Relaxed structures: ZrIrGa2

In ZrIrGa2, a fraction x of the Ga atoms was replaced by Al. Every composition used one cell of 8 atoms with 4 of these sites, and the atoms and the lattice relaxed.

ZrIrGa2 (Cmcm), relaxed in PBEsol (GPAW):
{"group": "Cmcm", "cell": {"a": 4.219, "b": 9.697, "c": 6.424}, "sites": [["Ga", "8f", 0, 0.3706, 0.5475], ["Ir", "4c", 0, 0.2002, 0.25], ["Zr", "4c", 0, 0.0856, 0.75]]}

Zr2Ir2AlGa3 (Cm), relaxed in PBEsol (GPAW):
{"group": "Cm", "cell": {"a": 9.694, "b": 4.193, "c": 6.498, "beta": 90.33}, "sites": [["Al", "2a", 0.3633, 0, 0.0518], ["Ga", "2a", 0.1292, 0.5, 0.9523], ["Ga", "2a", 0.1311, 0.5, 0.5477], ["Ga", "2a", 0.3723, 0, 0.453], ["Ir", "2a", 0.2051, 0, 0.7483], ["Ir", "2a", 0.2994, 0.5, 0.25], ["Zr", "2a", 0.0826, 0, 0.25], ["Zr", "2a", 0.417, 0.5, 0.747]]}

ZrIrAlGa (Cmc21), relaxed in PBEsol (GPAW):
{"group": "Cmc2_1", "cell": {"a": 4.172, "b": 9.69, "c": 6.565}, "sites": [["Al", "4a", 0, 0.3619, 0.552], ["Ga", "4a", 0, 0.3725, 0.9527], ["Ir", "4a", 0, 0.2053, 0.2482], ["Zr", "4a", 0, 0.0801, 0.7472]]}

Zr2Ir2Al3Ga (Cm), relaxed in PBEsol (GPAW):
{"group": "Cm", "cell": {"a": 9.678, "b": 4.157, "c": 6.639, "beta": 90.24}, "sites": [["Al", "2a", 0.1395, 0.5, 0.448], ["Al", "2a", 0.3633, 0, 0.5509], ["Al", "2a", 0.3636, 0, 0.9491], ["Ga", "2a", 0.1289, 0.5, 0.0474], ["Ir", "2a", 0.2094, 0, 0.2498], ["Ir", "2a", 0.2953, 0.5, 0.7521], ["Zr", "2a", 0.0779, 0, 0.7534], ["Zr", "2a", 0.4222, 0.5, 0.2493]]}

ZrIrAl2 (Cmcm), relaxed in PBEsol (GPAW):
{"group": "Cmcm", "cell": {"a": 4.149, "b": 9.659, "c": 6.703}, "sites": [["Al", "8f", 0, 0.3622, 0.5509], ["Ir", "4c", 0, 0.2083, 0.25], ["Zr", "4c", 0, 0.0758, 0.75]]}
